Relaxed structures: BaNiO3

A uniaxial stress strained BaNiO3 along [1-100]. Positive strain is tensile. The atoms and the rest of the lattice relaxed, so that the only stress is the imposed one.

BaNiO3 (P63mc), +0.8% uniaxial strain along [1-100], relaxed in PBEsol:
{"group": "Cmc2_1", "cell": {"a": 5.572, "b": 9.755, "c": 4.788}, "sites": [["Ba", "4a", 0, 0.3333, 0.9777], ["Ni", "4a", 0, 0, 0.7661], ["O", "4a", 0, 0.1471, 0.5167], ["O", "8b", 0.2227, 0.0737, 0.0166]]}

BaNiO3 (P63mc), +1.6% uniaxial strain along [1-100], relaxed in PBEsol:
{"group": "Cmc2_1", "cell": {"a": 5.556, "b": 9.832, "c": 4.786}, "sites": [["Ba", "4a", 0, 0.3335, 0.976], ["Ni", "4a", 0, 0, 0.7665], ["O", "4a", 0, 0.146, 0.5173], ["O", "8b", 0.2233, 0.0733, 0.017]]}

BaNiO3 (P63mc), +2.4% uniaxial strain along [1-100], relaxed in PBEsol:
{"group": "Cmc2_1", "cell": {"a": 5.542, "b": 9.91, "c": 4.785}, "sites": [["Ba", "4a", 0, 0.3337, 0.9735], ["Ni", "4a", 0, 0.0001, 0.7671], ["O", "4a", 0, 0.145, 0.5179], ["O", "8b", 0.2238, 0.0729, 0.0176]]}

BaNiO3 (P63mc), +2.4% uniaxial strain along [1-100], other dimensions held, relaxed in PBEsol (doubtful: the cells may differ in a second way, such as a distortion that only some of them made, so their differences needn't come from the stated change):
{"group": "Cmc2_1", "cell": {"a": 5.587, "b": 9.91, "c": 4.792}, "sites": [["Ba", "4a", 0, 0.3338, 0.0118], ["Ni", "4a", 0, 0, 0.258], ["O", "4a", 0, 0.1452, 0.508], ["O", "8b", 0.2225, 0.0729, 0.008]]}

BaNiO3 (P63mc), +2.4% uniaxial strain along [1-100], other dimensions held, relaxed in r2SCAN (doubtful):
{"group": "Cmc2_1", "cell": {"a": 5.65, "b": 10.02, "c": 4.779}, "sites": [["Ba", "4a", 0, 0.3337, 0.0112], ["Ni", "4a", 0, 0, 0.2582], ["O", "4a", 0, 0.1437, 0.5081], ["O", "8b", 0.2203, 0.0722, 0.0082]]}
